Relaxed structures: Cu2ZnSnS4

In Cu2ZnSnS4, one Cu atom in 8 was replaced by P, Cr or Mo. All runs used one cell of 32 atoms, in which the atoms and the lattice relaxed.

P substituting for Cu in Cu2ZnSnS4 (I-42m), 1 in 8, relaxed in r2SCAN:
32
Lattice="-5.4383 -5.3803 -0.0755 -5.4477 5.3893 -0.1753 -0.2471 -5.2854 -11.0374" pbc="T T T"
Zn -5.605 -5.467 -11.121
S -4.799 -1.294 -9.971
S -4.193 -6.672 -9.781
S -1.623 -3.864 -9.699
S -6.816 -4.379 -9.125
Cu -5.485 -8.052 -8.508
Cu -2.924 -5.305 -8.47
P -7.982 -5.698 -8.163
Cu -5.555 -2.616 -8.248
S -9.629 -3.926 -7.246
S -7.058 -1.231 -7.235
S -4.044 -3.853 -7.026
S -6.591 -6.866 -6.827
Zn -8.289 -2.583 -5.794
Sn -5.62 0.041 -5.711
Sn -5.357 -5.182 -5.44
Zn -2.78 -2.667 -5.44
S -7.024 -3.846 -4.281
S -9.519 -1.33 -4.243
S -4.208 -1.281 -4.22
S -6.91 1.44 -4.187
Cu -2.948 0.151 -2.963
Cu -5.638 -2.562 -2.929
Cu -8.283 0.097 -2.894
Cu -5.548 2.792 -2.87
S -4.331 -3.932 -1.669
S -1.528 -1.104 -1.74
S -6.898 -1.191 -1.563
S -4.291 1.358 -1.57
Sn -7.9 2.452 -0.416
Zn -5.637 -5.306 -0.349
Sn -2.874 2.734 -0.114

P substituting for Cu in Cu2ZnSnS4 (I-42m), 1 in 8, relaxed in PBEsol:
32
Lattice="-5.3917 -5.3547 -0.0597 -5.3858 5.3489 -0.1796 -0.2431 -5.2314 -10.9082" pbc="T T T"
Zn -5.583 -5.391 -10.938
S -4.746 -1.258 -9.817
S -4.138 -6.615 -9.655
S -1.587 -3.838 -9.559
S -6.827 -4.309 -9.052
Cu -5.43 -7.995 -8.425
Cu -2.899 -5.251 -8.361
Cu -5.531 -2.611 -8.16
P -7.995 -5.64 -8.043
S -9.501 -3.908 -7.196
S -7.008 -1.22 -7.173
S -4.018 -3.813 -6.975
S -6.513 -6.857 -6.752
Zn -8.191 -2.568 -5.716
Sn -5.552 0.031 -5.644
Sn -5.311 -5.16 -5.371
Zn -2.74 -2.65 -5.397
S -6.972 -3.819 -4.188
S -9.409 -1.346 -4.159
S -4.149 -1.296 -4.142
S -6.841 1.434 -4.116
Cu -5.568 -2.565 -2.889
Cu -8.183 0.082 -2.862
Cu -2.932 0.158 -2.927
Cu -5.485 2.771 -2.845
S -1.489 -1.063 -1.737
S -4.268 -3.911 -1.633
S -6.806 -1.185 -1.556
S -4.27 1.343 -1.552
Sn -7.759 2.441 -0.42
Zn -5.565 -5.273 -0.315
Sn -2.827 2.717 -0.118

Cr substituting for Cu in Cu2ZnSnS4 (I-42m), 1 in 8, spin-polarized, relaxed in r2SCAN:
{"group": "I-4", "cell": {"a": 7.67, "c": 21.874}, "sites": [["Cr", "2d", 0, 0.5, 0.75], ["Cu", "2a", 0, 0, 0], ["Cu", "2b", 0, 0, 0.5], ["Cu", "2c", 0, 0.5, 0.25], ["Cu", "4e", 0, 0, 0.2519], ["Cu", "4f", 0, 0.5, 0.502], ["S", "8g", 0.0072, 0.7513, 0.5588], ["S", "8g", 0.0081, 0.2511, 0.3089], ["S", "8g", 0.0083, 0.2403, 0.8117], ["S", "8g", 0.0095, 0.7478, 0.0568], ["Sn", "8g", 0.2467, 0.2527, 0.1235], ["Zn", "8g", 0.2467, 0.2507, 0.3765]]}

Cr substituting for Cu in Cu2ZnSnS4 (I-42m), 1 in 8, spin-polarized, relaxed in PBEsol:
{"group": "I-4", "cell": {"a": 7.629, "c": 21.638}, "sites": [["Cr", "2d", 0, 0.5, 0.75], ["Cu", "2a", 0, 0, 0], ["Cu", "2b", 0, 0, 0.5], ["Cu", "2c", 0, 0.5, 0.25], ["Cu", "4e", 0, 0, 0.2515], ["Cu", "4f", 0, 0.5, 0.5014], ["S", "8g", 0.0101, 0.7509, 0.5576], ["S", "8g", 0.0107, 0.2511, 0.3076], ["S", "8g", 0.011, 0.243, 0.8097], ["S", "8g", 0.0124, 0.7485, 0.056], ["Sn", "8g", 0.2467, 0.7473, 0.3766], ["Zn", "8g", 0.2463, 0.2502, 0.3763]]}

Mo substituting for Cu in Cu2ZnSnS4 (I-42m), 1 in 8, relaxed in r2SCAN:
{"group": "I-4", "cell": {"a": 7.71, "c": 21.841}, "sites": [["Cu", "2a", 0, 0, 0], ["Cu", "2b", 0, 0, 0.5], ["Cu", "2c", 0, 0.5, 0.25], ["Cu", "4e", 0, 0, 0.2519], ["Cu", "4f", 0, 0.5, 0.5017], ["Mo", "2d", 0, 0.5, 0.75], ["S", "8g", 0.008, 0.2513, 0.3084], ["S", "8g", 0.0089, 0.7511, 0.5581], ["S", "8g", 0.0162, 0.2481, 0.8069], ["S", "8g", 0.0206, 0.7488, 0.0563], ["Sn", "8g", 0.2419, 0.2521, 0.122], ["Zn", "8g", 0.2397, 0.2454, 0.3764]]}

Mo substituting for Cu in Cu2ZnSnS4 (I-42m), 1 in 8, relaxed in PBEsol:
{"group": "I-4", "cell": {"a": 7.661, "c": 21.652}, "sites": [["Cu", "2a", 0, 0, 0], ["Cu", "2b", 0, 0, 0.5], ["Cu", "2c", 0, 0.5, 0.25], ["Cu", "4e", 0, 0, 0.2518], ["Cu", "4f", 0, 0.5, 0.5018], ["Mo", "2d", 0, 0.5, 0.75], ["S", "8g", 0.0093, 0.2513, 0.3072], ["S", "8g", 0.0101, 0.7512, 0.5571], ["S", "8g", 0.0188, 0.2482, 0.8061], ["S", "8g", 0.0234, 0.7486, 0.0551], ["Sn", "8g", 0.241, 0.2519, 0.1219], ["Zn", "8g", 0.2385, 0.2448, 0.3764]]}
